Relaxed structures: AuAgCu2

One point defect at a time was put into AuAgCu2: Cu vacancy; Ag-on-Cu antisite; Cu-on-Ag antisite. The perfect cell has 32 atoms. Its lattice was held, and the atoms relaxed.

A neutral Cu vacancy in AuAgCu2 (Pmmm), 32-atom cell, relaxed in r2SCAN:
{"group": "Fmm2", "cell": {"a": 11.12, "b": 14.69, "c": 11.339}, "sites": [["Ag", "16e", 0.1239, 0.1142, 0.9982], ["Ag", "16e", 0.125, 0.1181, 0.5008], ["Au", "16e", 0.124, 0.13, 0.7513], ["Au", "16e", 0.1253, 0.1319, 0.2497], ["Cu", "4a", 0, 0, 0.1401], ["Cu", "4a", 0, 0, 0.3663], ["Cu", "4a", 0, 0, 0.6391], ["Cu", "8b", 0.25, 0.25, 0.1154], ["Cu", "8b", 0.25, 0.25, 0.3842], ["Cu", "8c", 0, 0.2487, 0.8843], ["Cu", "8c", 0, 0.2494, 0.1157], ["Cu", "8d", 0.2461, 0, 0.3634], ["Cu", "8d", 0.2492, 0, 0.6356]]}

A neutral Cu vacancy in AuAgCu2 (Pmmm), 32-atom cell, relaxed in PBEsol:
{"group": "Fmm2", "cell": {"a": 11.042, "b": 14.581, "c": 11.236}, "sites": [["Ag", "16e", 0.1239, 0.1151, 0.9984], ["Ag", "16e", 0.1251, 0.1189, 0.5008], ["Au", "16e", 0.1239, 0.1292, 0.7514], ["Au", "16e", 0.1253, 0.1313, 0.2498], ["Cu", "4a", 0, 0, 0.1389], ["Cu", "4a", 0, 0, 0.3675], ["Cu", "4a", 0, 0, 0.6369], ["Cu", "8b", 0.25, 0.25, 0.1164], ["Cu", "8b", 0.25, 0.25, 0.3834], ["Cu", "8c", 0, 0.2488, 0.8836], ["Cu", "8c", 0, 0.2495, 0.1166], ["Cu", "8d", 0.2465, 0, 0.3648], ["Cu", "8d", 0.2493, 0, 0.6345]]}

A neutral Ag-on-Cu antisite in AuAgCu2 (Pmmm), 32-atom cell, relaxed in r2SCAN:
{"group": "Fmm2", "cell": {"a": 11.12, "b": 14.69, "c": 11.339}, "sites": [["Ag", "4a", 0, 0, 0.8876], ["Ag", "16e", 0.1245, 0.131, 0.4991], ["Ag", "16e", 0.127, 0.1353, 0.0018], ["Au", "16e", 0.1248, 0.1198, 0.2504], ["Au", "16e", 0.1267, 0.1224, 0.747], ["Cu", "4a", 0, 0, 0.1241], ["Cu", "4a", 0, 0, 0.382], ["Cu", "4a", 0, 0, 0.6179], ["Cu", "8b", 0.25, 0.25, 0.1347], ["Cu", "8b", 0.25, 0.25, 0.3649], ["Cu", "8c", 0, 0.2498, 0.6345], ["Cu", "8c", 0, 0.2499, 0.8648], ["Cu", "8d", 0.2475, 0, 0.3817], ["Cu", "8d", 0.2494, 0, 0.1169]]}

A neutral Ag-on-Cu antisite in AuAgCu2 (Pmmm), 32-atom cell, relaxed in PBEsol:
{"group": "Fmm2", "cell": {"a": 11.042, "b": 14.581, "c": 11.236}, "sites": [["Ag", "4a", 0, 0, 0.8802], ["Ag", "16e", 0.1245, 0.1259, 0.4994], ["Ag", "16e", 0.127, 0.1298, 0.0019], ["Au", "16e", 0.1246, 0.124, 0.2503], ["Au", "16e", 0.1266, 0.1269, 0.7476], ["Cu", "4a", 0, 0, 0.1265], ["Cu", "4a", 0, 0, 0.3756], ["Cu", "4a", 0, 0, 0.624], ["Cu", "8b", 0.25, 0.25, 0.1272], ["Cu", "8b", 0.25, 0.25, 0.3725], ["Cu", "8c", 0, 0.2499, 0.627], ["Cu", "8c", 0, 0.2499, 0.3725], ["Cu", "8d", 0.2484, 0, 0.3753], ["Cu", "8d", 0.2498, 0, 0.124]]}

A neutral Cu-on-Ag antisite in AuAgCu2 (Pmmm), 32-atom cell, relaxed in r2SCAN:
{"group": "Fmmm", "cell": {"a": 11.12, "b": 11.339, "c": 14.69}, "sites": [["Ag", "4a", 0, 0, 0], ["Ag", "8d", 0.25, 0, 0.25], ["Ag", "8g", 0.2462, 0, 0.5], ["Ag", "8i", 0, 0, 0.2461], ["Au", "8c", 0, 0.25, 0.25], ["Au", "8e", 0.25, 0.25, 0], ["Au", "8f", 0.25, 0.25, 0.25], ["Au", "8h", 0, 0.2446, 0.5], ["Cu", "4b", 0, 0, 0.5], ["Cu", "32p", 0.1208, 0.1206, 0.3765], ["Cu", "32p", 0.1255, 0.1273, 0.1238]]}

A neutral Cu-on-Ag antisite in AuAgCu2 (Pmmm), 32-atom cell, relaxed in PBEsol:
{"group": "Fmmm", "cell": {"a": 11.042, "b": 11.236, "c": 14.581}, "sites": [["Ag", "4a", 0, 0, 0], ["Ag", "8d", 0.25, 0, 0.25], ["Ag", "8g", 0.2462, 0, 0.5], ["Ag", "8i", 0, 0, 0.2467], ["Au", "8c", 0, 0.25, 0.25], ["Au", "8e", 0.25, 0.25, 0], ["Au", "8f", 0.25, 0.25, 0.25], ["Au", "8h", 0, 0.245, 0.5], ["Cu", "4b", 0, 0, 0.5], ["Cu", "32p", 0.1213, 0.1212, 0.3763], ["Cu", "32p", 0.1255, 0.1268, 0.124]]}
